Relaxed structures: Mg6La2Ge3

Films of Mg6La2Ge3 with (10-10) faces were cut to different thicknesses. Each has the bulk's composition, and bare surfaces. Indices refer to the conventional cell of the ordered crystal (P-62m). The in-plane lattice was held at the bulk's, and all atoms relaxed.

Mg6La2Ge3 (P-62m), relaxed in PBEsol:
{"group": "P-62m", "cell": {"a": 8.196, "c": 4.333}, "sites": [["Ge", "3g", 0, 0.3905, 0.5], ["La", "2c", "1/3", "2/3", 0], ["Mg", "3f", 0, 0.2054, 0], ["Mg", "3g", 0, 0.7106, 0.5]]}

The (10-10) surface of Mg6La2Ge3 (P-62m), 7.1 Å film, relaxed in r2SCAN:
11
Lattice="8.2554 0 0 0 4.3728 0 0 0 18.5433" pbc="T T F"
Ge 6.013 2.186 6.597
La 8.138 0 7.125
Mg 2.952 2.186 7.159
Mg 4.873 0 7.435
Mg 2.526 0 9.272
Ge 0.865 2.186 9.272
Mg 6.318 2.186 9.272
Mg 4.873 0 11.109
La 8.138 0 11.419
Mg 2.952 2.186 11.384
Ge 6.013 2.186 11.947

The (10-10) surface of Mg6La2Ge3 (P-62m), 7.1 Å film, relaxed in PBEsol:
11
Lattice="8.1961 0 0 0 4.3325 0 0 0 18.5433" pbc="T T F"
Ge 6.037 2.166 6.583
Mg 2.881 2.166 7.142
La 8.102 0 7.171
Mg 4.826 0 7.339
Mg 2.552 0 9.272
Ge 0.827 2.166 9.272
Mg 6.204 2.166 9.272
Mg 4.826 0 11.205
La 8.102 0 11.372
Mg 2.881 2.166 11.401
Ge 6.037 2.166 11.961

The (10-10) surface of Mg6La2Ge3 (P-62m), 14.2 Å film, relaxed in r2SCAN:
22
Lattice="8.2554 0 0 0 4.3728 0 0 0 25.6413" pbc="T T F"
Ge 6.009 2.186 6.598
La 8.075 0 7.184
Mg 2.97 2.186 7.224
Mg 4.875 0 7.474
Mg 2.45 0 9.251
Ge 0.906 2.186 9.326
Mg 6.477 2.186 9.29
Mg 4.988 0 10.644
Mg 2.938 2.186 11.338
La 8.246 0 11.669
Ge 5.726 2.186 12.001
Ge 1.598 2.186 13.64
La 4.118 0 13.973
Mg 7.066 2.186 14.303
Mg 0.86 0 14.997
Ge 5.033 2.186 16.315
Mg 6.578 0 16.39
Mg 2.35 2.186 16.351
Mg 0.747 0 18.167
Mg 7.098 2.186 18.417
La 3.947 0 18.458
Ge 1.882 2.186 19.043

The (10-10) surface of Mg6La2Ge3 (P-62m), 14.2 Å film, relaxed in PBEsol:
22
Lattice="8.1961 0 0 0 4.3325 0 0 0 25.6413" pbc="T T F"
Ge 6.013 2.166 6.606
La 8.032 0 7.243
Mg 2.881 2.166 7.205
Mg 4.826 0 7.467
Mg 2.442 0 9.273
Mg 6.406 2.166 9.3
Ge 0.875 2.166 9.368
Mg 4.961 0 10.658
Mg 2.936 2.166 11.339
La 0.001 0 11.678
Ge 5.706 2.166 12.02
Ge 1.608 2.166 13.622
La 4.099 0 13.963
Mg 7.034 2.166 14.303
Mg 0.863 0 14.983
Mg 2.308 2.166 16.341
Ge 4.973 2.166 16.273
Mg 6.54 0 16.368
Mg 0.728 0 18.174
La 3.934 0 18.399
Mg 6.979 2.166 18.436
Ge 1.915 2.166 19.035

The (10-10) surface of Mg6La2Ge3 (P-62m), 21.3 Å film, relaxed in r2SCAN:
33
Lattice="8.2554 0 0 0 4.3728 0 0 0 32.7394" pbc="T T F"
Ge 6.012 2.186 6.56
La 8.069 0 7.159
Mg 2.982 2.186 7.204
Mg 4.88 0 7.45
Mg 2.451 0 9.22
Ge 0.902 2.186 9.299
Mg 6.467 2.186 9.263
Mg 4.986 0 10.621
Mg 2.939 2.186 11.31
La 8.252 0 11.627
Ge 5.709 2.186 11.989
Ge 1.612 2.186 13.61
La 4.124 0 13.977
Mg 7.047 2.186 14.282
Mg 0.847 0 14.907
Mg 6.561 0 16.37
Mg 2.417 2.186 16.37
Ge 5.057 2.186 16.37
Mg 0.847 0 17.832
Mg 7.047 2.186 18.457
La 4.124 0 18.762
Ge 1.612 2.186 19.13
Ge 5.709 2.186 20.75
La 8.252 0 21.113
Mg 2.939 2.186 21.429
Mg 4.986 0 22.118
Ge 0.902 2.186 23.44
Mg 2.451 0 23.519
Mg 6.467 2.186 23.476
Mg 4.88 0 25.289
Mg 2.982 2.186 25.536
La 8.069 0 25.58
Ge 6.012 2.186 26.179

The (10-10) surface of Mg6La2Ge3 (P-62m), 21.3 Å film, relaxed in PBEsol:
33
Lattice="8.1961 0 0 0 4.3325 0 0 0 32.7394" pbc="T T F"
Ge 6.011 2.166 6.598
La 8.024 0 7.246
Mg 2.892 2.166 7.206
Mg 4.83 0 7.475
Mg 2.44 0 9.267
Mg 6.393 2.166 9.302
Ge 0.868 2.166 9.365
Mg 4.956 0 10.665
Mg 2.935 2.166 11.333
La 0.004 0 11.664
Ge 5.689 2.166 12.035
Ge 1.619 2.166 13.612
La 4.098 0 13.995
Mg 7.012 2.166 14.314
Mg 0.847 0 14.916
Mg 6.515 0 16.37
Mg 2.384 2.166 16.37
Ge 5.002 2.166 16.37
Mg 0.847 0 17.824
Mg 7.012 2.166 18.426
La 4.098 0 18.744
Ge 1.619 2.166 19.127
Ge 5.689 2.166 20.704
La 0.004 0 21.075
Mg 2.935 2.166 21.407
Mg 4.956 0 22.075
Ge 0.868 2.166 23.375
Mg 6.393 2.166 23.438
Mg 2.44 0 23.473
Mg 4.83 0 25.265
La 8.024 0 25.493
Mg 2.892 2.166 25.533
Ge 6.011 2.166 26.142
